Relaxed structures from a DFT study of Er on Ga's site in ZnInGaO4 (R3m)

They can include metastable forms and reference structures, such as a clean host or a free molecule. Learned potentials proposed many of the starting structures, and made any amorphous part.

A periodic cell (ErGa8In9O36Zn9), relaxed in r2SCAN:
63
Lattice="-4.966 -8.6013 0 4.966 -8.6013 0 -1.6553 -4.7785 8.5883" pbc="T T T"
Zn -4.957 -8.61 0.005
Zn 1.651 -8.606 0.001
Zn 3.308 -5.736 0.003
O 1.651 -12.424 0.29
O -1.675 -12.432 0.549
O -0.006 -9.542 0.55
O -1.643 -6.703 0.543
O 0.014 -3.833 0.543
O -0.012 -15.297 0.55
O -3.3 -9.568 0.562
O 3.306 -9.546 0.552
O 1.653 -6.694 0.559
O 0.014 -17.212 2.5
Ga -0.022 -15.338 2.536
O 1.657 -14.526 2.495
O -1.651 -14.338 2.509
Ga -1.703 -12.427 2.526
Er 1.658 -12.426 2.481
O -3.309 -11.461 2.523
O -0.159 -11.379 2.486
O 3.475 -11.376 2.493
Ga -3.31 -9.56 2.53
Ga -0.023 -9.517 2.526
Ga 3.339 -9.516 2.537
O -1.663 -8.609 2.523
O 1.658 -8.606 2.512
Ga -1.626 -6.734 2.524
Ga 1.656 -6.692 2.521
O 0.002 -5.737 2.493
Ga 0.05 -3.828 2.524
O -1.653 -18.154 4.491
O -3.316 -15.288 4.462
O -0.005 -15.297 4.49
O -4.97 -12.442 4.479
O -1.647 -12.431 4.483
O -3.318 -9.554 4.477
O 0.007 -9.564 4.484
O -1.644 -6.681 4.479
O 1.652 -12.423 4.643
In -1.658 -14.333 5.537
In -3.308 -11.473 5.526
In -1.651 -8.602 5.527
In 1.65 -8.601 5.535
In 0.001 -5.736 5.548
In -0.003 -17.201 5.584
In 1.655 -14.344 5.594
In -0.012 -11.463 5.616
In 3.317 -11.466 5.595
O -1.685 -16.231 6.584
O -3.313 -13.379 6.598
O -0.027 -13.394 6.635
O -4.954 -10.534 6.588
O -1.673 -10.504 6.61
O 1.654 -10.483 6.636
O -3.287 -7.646 6.588
O -0.003 -7.645 6.598
O -1.633 -4.792 6.639
Zn -1.708 -16.223 8.538
Zn -4.966 -10.563 8.542
Zn -3.271 -7.623 8.543
Zn -3.314 -13.385 8.556
Zn -1.655 -10.517 8.575
Zn -0.001 -7.647 8.555

A periodic cell (ErGa8In9O36Zn9, charge +2), relaxed in r2SCAN:
63
Lattice="-4.966 -8.6013 0 4.966 -8.6013 0 -1.6553 -4.7785 8.5883" pbc="T T T"
Zn -4.909 -8.642 0.013
Zn 1.667 -8.6 0.025
Zn -3.29 -6.09 0.012
Zn 3.261 -5.737 0.013
O -0.087 -15.345 0.507
O -1.758 -12.446 0.52
O -0.02 -9.477 0.526
O -1.552 -6.739 0.543
O -3.244 -9.569 0.57
O 3.352 -9.523 0.563
O 1.625 -6.69 0.557
O 0.101 -3.818 0.579
O 2.459 -11.977 1.133
O 1.62 -14.619 2.266
O -0.238 -11.375 2.269
O 3.213 -11.542 2.39
O -0.008 -17.267 2.507
Ga -0.071 -15.409 2.505
O -1.648 -14.332 2.476
Ga -1.777 -12.423 2.505
Ga -3.298 -9.566 2.525
Ga -0.029 -9.525 2.505
Ga 3.286 -9.522 2.512
O 1.644 -8.606 2.482
Ga -1.622 -6.741 2.511
Ga 1.654 -6.694 2.507
Ga 0.039 -3.867 2.517
O -3.355 -11.458 2.596
O -1.658 -8.61 2.609
O 0.003 -5.744 2.555
Er 1.324 -12.626 2.813
O -1.65 -18.243 4.443
O -5.069 -12.355 4.449
O 0.041 -9.64 4.449
O -1.717 -6.621 4.447
O -3.278 -15.309 4.45
O 0.023 -15.262 4.453
O -1.575 -12.42 4.454
O -3.348 -9.554 4.469
O 1.675 -12.405 4.807
In -1.646 -8.606 5.4
In -0.009 -17.211 5.519
In -1.651 -14.329 5.517
In -3.311 -11.452 5.479
In 1.651 -8.615 5.501
In -0.008 -5.725 5.454
In 1.659 -14.354 5.699
In -0.03 -11.443 5.74
In 3.324 -11.45 5.75
O -3.335 -13.356 6.525
O -0.028 -7.637 6.52
O -1.645 -16.264 6.626
O -1.702 -10.462 6.593
O -3.299 -7.689 6.558
O -0.045 -13.417 6.664
O -4.941 -10.476 6.706
O 1.65 -10.431 6.664
O -1.586 -4.827 6.665
Zn -2.936 -7.472 8.374
Zn -1.987 -16.059 8.523
Zn -3.304 -13.368 8.475
Zn -1.64 -10.483 8.543
Zn 0.002 -7.614 8.463

A periodic cell (ErGa24In25O100Zn25), relaxed in r2SCAN:
175
Lattice="-8.2766 -4.7785 8.5883 0 9.557 8.5883 -8.2766 4.7785 -8.5883" pbc="T T T"
Ga -9.927 3.824 -6.062
Ga -6.624 3.825 -6.062
O -8.275 4.778 -6.084
Ga -8.275 6.685 -6.062
O -9.928 3.825 -4.115
O -6.625 3.825 -4.116
O -8.277 6.685 -4.116
In -9.936 1.909 -3.054
In -6.617 1.909 -3.054
In -11.591 4.776 -3.054
In -4.962 4.776 -3.054
In -9.932 7.651 -3.054
In -6.621 7.651 -3.054
In -13.241 1.911 -3.034
In -3.311 1.911 -3.034
In -8.276 4.779 -3.018
In -8.276 10.512 -3.035
O -8.277 2.84 -2.013
O -11.587 2.867 -1.987
O -4.966 2.868 -1.985
O -9.956 5.748 -2.011
O -6.597 5.749 -2.012
O -8.276 8.601 -1.987
Zn -8.276 2.812 -0.055
Zn -9.978 5.761 -0.054
Zn -6.573 5.762 -0.054
Zn -11.591 2.863 -0.022
Zn -4.96 2.864 -0.019
Zn -8.275 8.607 -0.022
O -8.274 4.778 0.301
O -9.95 1.898 0.544
O -6.603 1.897 0.545
O -11.608 4.769 0.544
O -4.944 4.77 0.545
O -9.933 7.669 0.544
O -6.618 7.669 0.544
O -13.246 1.909 0.555
O -3.305 1.909 0.556
O -8.276 10.517 0.555
Ga -11.598 -0.966 2.526
Ga -8.276 -0.961 2.531
Ga -4.953 -0.967 2.526
O -13.243 -0.001 2.507
O -9.944 -0.037 2.511
O -6.607 -0.038 2.513
O -3.307 -0.002 2.509
Ga -9.959 1.85 2.529
Ga -6.592 1.849 2.53
Ga -13.243 1.91 2.523
Ga -3.308 1.91 2.524
O -8.275 2.678 2.495
O -14.898 2.865 2.508
O -11.583 2.868 2.504
O -4.967 2.868 2.502
O -1.652 2.866 2.508
Ga -14.911 4.773 2.526
Ga -11.653 4.785 2.528
Er -8.274 4.777 2.481
Ga -4.897 4.785 2.53
Ga -1.639 4.773 2.526
O -13.28 5.741 2.513
O -3.27 5.741 2.513
O -10.093 5.827 2.489
O -6.457 5.828 2.495
Ga -13.247 7.648 2.53
Ga -3.306 7.648 2.531
Ga -9.97 7.7 2.528
Ga -6.581 7.7 2.529
O -11.612 8.63 2.513
O -8.275 8.597 2.504
O -4.94 8.631 2.511
Ga -11.589 10.527 2.526
Ga -8.276 10.514 2.523
Ga -4.962 10.528 2.526
O -9.93 11.47 2.508
O -6.621 11.47 2.507
O -11.589 -0.961 4.476
O -8.276 -0.954 4.479
O -4.964 -0.961 4.476
O -13.235 1.916 4.467
O -9.938 1.908 4.49
O -6.615 1.906 4.49
O -3.318 1.916 4.467
O -14.903 4.78 4.476
O -11.594 4.776 4.489
O -4.958 4.776 4.491
O -1.649 4.78 4.476
O -13.241 7.645 4.479
O -3.312 7.645 4.48
O -9.933 7.652 4.489
O -6.622 7.653 4.49
O -11.591 10.517 4.476
O -8.277 10.505 4.467
O -4.962 10.517 4.476
O -8.276 4.778 4.638
In -8.277 -2.867 5.552
In -9.936 -0.003 5.552
In -6.617 -0.004 5.552
In -11.591 2.867 5.554
In -8.276 2.851 5.612
In -4.962 2.865 5.556
In -13.246 5.732 5.551
In -9.945 5.742 5.613
In -6.607 5.742 5.613
In -3.305 5.732 5.552
In -14.898 8.601 5.552
In -11.587 8.606 5.551
In -8.278 8.605 5.553
In -4.965 8.606 5.552
In -1.656 8.602 5.552
O -9.93 -1.913 6.61
O -6.622 -1.915 6.61
O -8.276 0.939 6.623
O -4.964 0.949 6.61
O -11.589 0.951 6.609
O -13.249 3.824 6.608
O -9.959 3.807 6.647
O -6.594 3.807 6.648
O -3.304 3.824 6.609
O -14.899 6.692 6.609
O -11.601 6.698 6.623
O -8.276 6.722 6.647
O -4.951 6.697 6.623
O -1.653 6.692 6.61
O -13.245 9.557 6.609
O -9.936 9.562 6.608
O -6.618 9.561 6.609
O -3.308 9.557 6.61
Zn -9.93 -1.914 8.577
Zn -6.622 -1.914 8.577
Zn -11.574 0.956 8.574
Zn -8.276 0.952 8.588
Zn -4.978 0.956 8.574
Zn -13.235 3.834 8.573
Zn -9.937 3.818 8.605
Zn -6.614 3.819 8.605
Zn -3.316 3.834 8.574
Zn -14.899 6.693 8.576
Zn -11.589 6.691 8.588
Zn -8.275 6.697 8.605
Zn -4.962 6.691 8.588
Zn -1.653 6.692 8.577
Zn -9.937 9.546 8.573
Zn -6.615 9.545 8.574
Zn -13.245 9.557 8.576
Zn -3.307 9.557 8.578
O -8.276 -2.869 9.144
O -9.925 -0.006 9.145
O -6.626 -0.007 9.144
O -13.245 5.743 9.144
O -3.307 5.742 9.144
O -14.899 8.602 9.143
O -11.596 8.6 9.144
O -4.957 8.599 9.145
O -1.653 8.602 9.144
O -11.594 2.863 9.154
O -8.276 2.863 9.152
O -4.957 2.862 9.153
O -9.934 5.736 9.151
O -6.617 5.736 9.152
O -8.276 8.61 9.153
O -8.275 0.958 11.098
Ga -8.276 2.866 11.119
O -9.929 3.823 11.098
O -6.623 3.824 11.099
Ga -9.931 5.734 11.118
Ga -6.62 5.734 11.119
O -11.584 6.688 11.096
O -8.275 6.687 11.098
O -4.967 6.687 11.098
O -8.277 2.867 13.067
O -9.932 5.734 13.066
O -6.621 5.735 13.067
O -8.276 4.779 15.198
Zn -8.277 4.779 17.166

A periodic cell (ErGa8In9O36Zn9), relaxed in HSE06:
63
Lattice="-4.966 -8.6013 0 4.966 -8.6013 0 -1.6553 -4.7785 8.5883" pbc="T T T"
Zn -4.959 -8.608 0.002
O 1.652 -12.425 0.291
O -0.015 -15.295 0.55
O -1.641 -6.701 0.546
O 0.015 -3.834 0.546
O -1.673 -12.431 0.552
O -3.301 -9.566 0.571
O -0.005 -9.542 0.553
O 3.304 -9.545 0.55
O 1.652 -6.691 0.565
O 0.012 -17.211 2.505
Ga -0.021 -15.34 2.536
O 1.656 -14.532 2.497
O -1.65 -14.336 2.513
Ga -1.703 -12.422 2.529
Er 1.657 -12.426 2.482
O -3.309 -11.463 2.531
O -0.163 -11.376 2.494
O 3.48 -11.373 2.497
Ga -3.308 -9.56 2.533
Ga -0.027 -9.52 2.528
Ga 3.341 -9.517 2.536
O -1.661 -8.608 2.531
O 1.657 -8.608 2.515
Ga -1.631 -6.736 2.528
Ga 1.654 -6.691 2.524
O -0.002 -5.735 2.499
Ga 0.051 -3.824 2.528
O -1.656 -18.156 4.492
O -3.317 -15.289 4.462
O -0.005 -15.295 4.491
O -4.97 -12.444 4.484
O -1.647 -12.433 4.488
O -3.316 -9.556 4.478
O 0.01 -9.564 4.488
O -1.642 -6.68 4.483
O 1.654 -12.425 4.649
In -1.66 -14.335 5.534
In -3.308 -11.478 5.523
In -1.648 -8.601 5.523
In 1.651 -8.6 5.534
In 0.001 -5.737 5.547
In -0.004 -17.202 5.575
In 1.657 -14.346 5.598
In -0.011 -11.464 5.619
In 3.318 -11.467 5.599
O -1.683 -16.232 6.572
O -3.314 -13.381 6.593
O -0.029 -13.396 6.625
O -4.954 -10.533 6.577
O -1.671 -10.505 6.6
O 1.654 -10.482 6.626
O -3.288 -7.648 6.577
O -0.002 -7.644 6.593
O -1.63 -4.794 6.63
Zn -1.707 -16.22 8.529
Zn -4.965 -10.566 8.537
Zn -3.267 -7.623 8.537
Zn -3.315 -13.383 8.557
Zn -0.008 -13.381 8.585
Zn -1.656 -10.515 8.573
Zn 1.65 -10.51 8.586
Zn -0.002 -7.645 8.557

A periodic cell (ErGa8In9O36Zn9, charge +1, net moment 1 μB), relaxed in HSE06:
63
Lattice="-4.966 -8.6013 0 4.966 -8.6013 0 -1.6553 -4.7785 8.5883" pbc="T T T"
Zn -4.922 -8.588 0.005
Zn 3.304 -5.729 0.001
Zn -1.588 -2.839 0.09
O 1.665 -12.424 0.282
O -0.01 -15.285 0.548
O -0.016 -9.546 0.543
O 3.307 -9.499 0.505
O 0.061 -3.865 0.528
O -1.67 -12.433 0.562
O -3.295 -9.572 0.577
O -1.638 -6.712 0.551
O 1.652 -6.686 0.573
O 3.499 -11.347 2.26
O 0.008 -17.205 2.491
Ga -0.015 -15.336 2.549
O 1.655 -14.527 2.491
O -1.64 -14.344 2.531
Ga -1.697 -12.424 2.529
Er 1.655 -12.431 2.505
O -0.154 -11.384 2.484
Ga -3.307 -9.553 2.54
Ga -0.034 -9.525 2.522
Ga 3.335 -9.479 2.541
O -1.663 -8.612 2.545
O 1.656 -8.612 2.492
Ga -1.642 -6.748 2.537
Ga 1.655 -6.692 2.524
O -0.014 -5.745 2.525
Ga 0.079 -3.844 2.516
O -3.306 -11.455 2.562
O -5.03 -12.417 4.445
O -1.661 -18.206 4.461
O -3.319 -15.299 4.457
O 0.024 -15.316 4.525
O -1.65 -12.436 4.484
O 0.013 -9.57 4.48
O -3.327 -9.516 4.506
O -1.685 -6.697 4.515
O 1.668 -12.421 4.65
In -1.667 -14.339 5.527
In -3.32 -11.476 5.497
In -1.632 -8.613 5.542
In 1.646 -8.609 5.522
In -0.008 -5.738 5.523
In -0.022 -17.214 5.593
In 1.652 -14.33 5.638
In -0.015 -11.465 5.608
In 3.305 -11.472 5.653
O -1.688 -16.249 6.563
O -3.335 -13.375 6.566
O -0.04 -13.392 6.62
O -4.952 -10.533 6.58
O -1.68 -10.511 6.587
O 1.643 -10.478 6.629
O 0.001 -7.643 6.58
O -1.622 -4.801 6.636
O -3.286 -7.638 6.715
Zn -4.939 -16.237 8.535
Zn -1.714 -16.219 8.524
Zn -3.322 -13.384 8.535
Zn -4.952 -10.578 8.543
Zn -0.042 -13.363 8.577
Zn -1.661 -10.544 8.553

A periodic cell (ErGa8In9O36Zn9, charge +2), relaxed in HSE06:
63
Lattice="-4.966 -8.6013 0 4.966 -8.6013 0 -1.6553 -4.7785 8.5883" pbc="T T T"
Zn -4.917 -8.625 0.006
Zn 1.662 -8.599 0.015
O -0.07 -15.329 0.516
O -1.733 -12.444 0.521
O -0.018 -9.488 0.528
O -1.57 -6.736 0.542
O -3.259 -9.568 0.571
O 3.355 -9.513 0.567
O 1.638 -6.689 0.56
O 0.102 -3.826 0.579
O 2.493 -11.956 1.169
O 1.621 -14.62 2.301
O -0.252 -11.363 2.306
O 3.222 -11.534 2.371
O -0.01 -17.259 2.513
Ga -0.064 -15.405 2.517
O -1.644 -14.329 2.486
Ga -1.777 -12.418 2.511
Ga -3.304 -9.567 2.527
Ga -0.04 -9.522 2.515
Ga 3.284 -9.509 2.512
O 1.638 -8.608 2.485
Ga -1.632 -6.747 2.523
Ga 1.654 -6.694 2.508
O -0.002 -5.753 2.534
Ga 0.041 -3.878 2.517
O -3.358 -11.461 2.577
O -1.665 -8.611 2.587
Er 1.326 -12.616 2.804
O -1.654 -18.237 4.442
O -5.058 -12.371 4.446
O -3.286 -15.305 4.452
O 0.02 -15.266 4.468
O -1.588 -12.422 4.465
O -3.34 -9.557 4.478
O 0.031 -9.624 4.463
O -1.704 -6.634 4.464
O 1.669 -12.411 4.806
In -1.641 -8.606 5.425
In -0.014 -17.21 5.514
In -1.652 -14.33 5.509
In -3.311 -11.464 5.48
In 1.651 -8.612 5.496
In -0.006 -5.729 5.472
In 1.66 -14.358 5.701
In 3.329 -11.451 5.723
In -0.033 -11.444 5.74
O -3.332 -13.361 6.525
O -0.019 -7.638 6.526
O -1.648 -16.264 6.604
O -1.704 -10.472 6.589
O 1.653 -10.439 6.642
O -3.301 -7.687 6.56
O -0.046 -13.416 6.652
O -4.944 -10.481 6.672
O -1.589 -4.819 6.651
Zn -2.932 -7.467 8.382
Zn -2 -16.044 8.492
Zn -3.305 -13.373 8.483
Zn -1.643 -10.496 8.549
Zn 0.007 -7.624 8.478
Zn -4.944 -10.893 8.564
Zn 1.616 -10.514 8.586

A periodic cell (ErGa8In9O36Zn9, charge +2), relaxed in DD-RSH-CAM:
63
Lattice="-4.966 -8.6013 0 4.966 -8.6013 0 -1.6553 -4.7785 8.5883" pbc="T T T"
Zn -4.924 -8.618 0.009
Zn 1.653 -8.598 0.021
Zn 3.276 -5.735 0.002
O -0.063 -15.327 0.526
O -1.726 -12.44 0.529
O -0.027 -9.493 0.538
O -1.581 -6.741 0.548
O -3.267 -9.57 0.576
O 3.354 -9.508 0.57
O 1.64 -6.688 0.568
O 0.103 -3.828 0.581
O 2.525 -11.939 1.195
O 1.62 -14.61 2.315
O -0.248 -11.366 2.321
O 3.251 -11.515 2.367
O -0.009 -17.251 2.51
Ga -0.059 -15.399 2.518
O -1.645 -14.33 2.484
Ga -1.771 -12.417 2.512
Ga -3.308 -9.568 2.527
Ga -0.047 -9.524 2.517
Ga 3.287 -9.497 2.508
O 1.634 -8.609 2.48
Ga -1.638 -6.749 2.525
Ga 1.651 -6.695 2.509
O -0.006 -5.756 2.52
Ga 0.051 -3.883 2.514
O -3.353 -11.464 2.568
O -1.669 -8.612 2.578
Er 1.352 -12.598 2.811
O -1.656 -18.231 4.436
O -3.293 -15.305 4.448
O -5.052 -12.38 4.439
O 0.016 -15.27 4.469
O -1.595 -12.424 4.465
O -3.34 -9.56 4.477
O 0.024 -9.618 4.463
O -1.701 -6.642 4.464
O 1.663 -12.415 4.818
In -1.642 -8.607 5.432
In -0.015 -17.209 5.507
In -1.653 -14.329 5.501
In -3.312 -11.47 5.479
In 1.646 -8.614 5.493
In -0.011 -5.731 5.476
In 1.657 -14.36 5.701
In 3.33 -11.453 5.71
In -0.037 -11.445 5.741
O -3.333 -13.366 6.518
O -0.018 -7.639 6.522
O -1.654 -16.263 6.588
O -0.05 -13.418 6.648
O -1.705 -10.479 6.585
O 1.653 -10.442 6.634
O -3.302 -7.684 6.557
O -1.593 -4.819 6.644
O -4.949 -10.489 6.653
Zn -2.929 -7.464 8.388
Zn -2.003 -16.039 8.485
Zn -3.307 -13.375 8.488
Zn 0.01 -7.633 8.487
Zn -4.945 -10.902 8.555
Zn -1.646 -10.503 8.559

A periodic cell (ErGa8In9O36Zn9), relaxed in DD-RSH-CAM:
63
Lattice="-4.966 -8.6013 0 4.966 -8.6013 0 -1.6553 -4.7785 8.5883" pbc="T T T"
Zn -4.959 -8.608 0.005
Zn 3.305 -5.732 -0.001
O 1.653 -12.425 0.297
O -0.016 -15.295 0.559
O -1.673 -12.432 0.561
O -3.302 -9.565 0.579
O -0.004 -9.541 0.561
O 3.304 -9.545 0.559
O -1.64 -6.701 0.556
O 1.653 -6.692 0.575
O 0.015 -3.834 0.555
O 0.012 -17.211 2.505
Ga -0.021 -15.343 2.536
O 1.656 -14.542 2.498
O -1.65 -14.336 2.513
Ga -1.706 -12.421 2.529
Er 1.656 -12.427 2.491
O -3.31 -11.462 2.532
O -0.172 -11.371 2.492
O 3.488 -11.368 2.497
Ga -3.308 -9.56 2.535
Ga -0.031 -9.518 2.529
Ga 3.343 -9.515 2.536
O -1.662 -8.608 2.532
O 1.656 -8.609 2.515
Ga -1.631 -6.739 2.529
Ga 1.653 -6.691 2.525
O -0.003 -5.735 2.5
Ga 0.054 -3.822 2.529
O -1.659 -18.155 4.488
O -3.318 -15.29 4.458
O -0.007 -15.293 4.488
O -4.969 -12.446 4.48
O -1.649 -12.435 4.486
O -3.314 -9.558 4.477
O 0.011 -9.561 4.486
O -1.639 -6.681 4.48
O 1.654 -12.425 4.671
In -1.664 -14.336 5.534
In -3.31 -11.479 5.521
In -1.648 -8.6 5.521
In 1.651 -8.597 5.533
In 0.003 -5.737 5.546
In -0.005 -17.203 5.568
In 1.659 -14.352 5.6
In -0.017 -11.46 5.619
In 3.326 -11.466 5.602
O -1.681 -16.233 6.559
O -3.314 -13.38 6.584
O -0.029 -13.396 6.613
O -4.952 -10.53 6.566
O -1.673 -10.504 6.59
O 1.653 -10.482 6.614
O -3.29 -7.651 6.565
O -0.002 -7.644 6.583
O -1.63 -4.795 6.621
Zn -1.707 -16.221 8.528
Zn -4.965 -10.566 8.536
Zn -3.267 -7.623 8.536
Zn -3.314 -13.383 8.561
Zn -0.007 -13.381 8.586
Zn -1.656 -10.515 8.576
Zn -0.001 -7.645 8.56

A periodic cell (ErGa8In9O36Zn9, charge +1, net moment 1 μB), relaxed in DD-RSH-CAM:
63
Lattice="-4.966 -8.6013 0 4.966 -8.6013 0 -1.6553 -4.7785 8.5883" pbc="T T T"
Zn -4.94 -8.582 0.003
Zn 1.643 -8.587 0.005
Zn 3.302 -5.729 0.009
Zn -1.529 -2.813 0.162
O 1.721 -12.383 0.261
O -0.009 -9.541 0.544
O 3.321 -9.499 0.55
O 0.003 -15.273 0.553
O -1.656 -12.427 0.561
O -3.302 -9.571 0.584
O -1.647 -6.705 0.551
O 1.643 -6.678 0.59
O 0.07 -3.863 0.579
O 3.501 -11.362 2.401
O 0.014 -17.201 2.527
Ga -0.019 -15.33 2.531
O 1.658 -14.524 2.504
O -1.649 -14.342 2.529
Ga -1.699 -12.421 2.529
Er 1.659 -12.415 2.485
O -0.161 -11.379 2.471
Ga -3.307 -9.563 2.529
Ga -0.021 -9.527 2.501
Ga 3.336 -9.497 2.531
O 1.654 -8.61 2.494
Ga -1.653 -6.751 2.525
Ga 1.642 -6.696 2.533
O -3.306 -11.46 2.567
O -1.657 -8.612 2.555
O -0.04 -5.757 2.557
Ga 0.065 -3.839 2.557
O -1.684 -18.187 4.462
O -3.332 -15.302 4.467
O 0.015 -15.299 4.509
O -4.998 -12.446 4.487
O -1.645 -12.434 4.49
O 0.039 -9.59 4.465
O -3.314 -9.53 4.497
O 1.659 -12.396 4.63
O -1.733 -6.733 4.56
In -0.063 -17.234 5.475
In -1.675 -14.336 5.52
In -3.318 -11.491 5.51
In -1.586 -8.675 5.454
In 1.651 -8.613 5.528
In -0.016 -5.747 5.543
In 1.622 -14.277 5.576
In -0.011 -11.47 5.614
In 3.308 -11.468 5.621
O -1.675 -16.247 6.539
O -4.956 -10.518 6.546
O -3.33 -13.389 6.573
O -0.037 -13.393 6.616
O -1.676 -10.506 6.578
O 1.646 -10.487 6.624
O -0.024 -7.666 6.569
O -1.651 -4.803 6.616
O -3.335 -7.642 6.657
Zn -1.693 -16.216 8.506
Zn -3.317 -13.384 8.547
Zn -4.947 -10.55 8.514
Zn 0.022 -7.652 8.55
Zn -1.661 -10.526 8.57
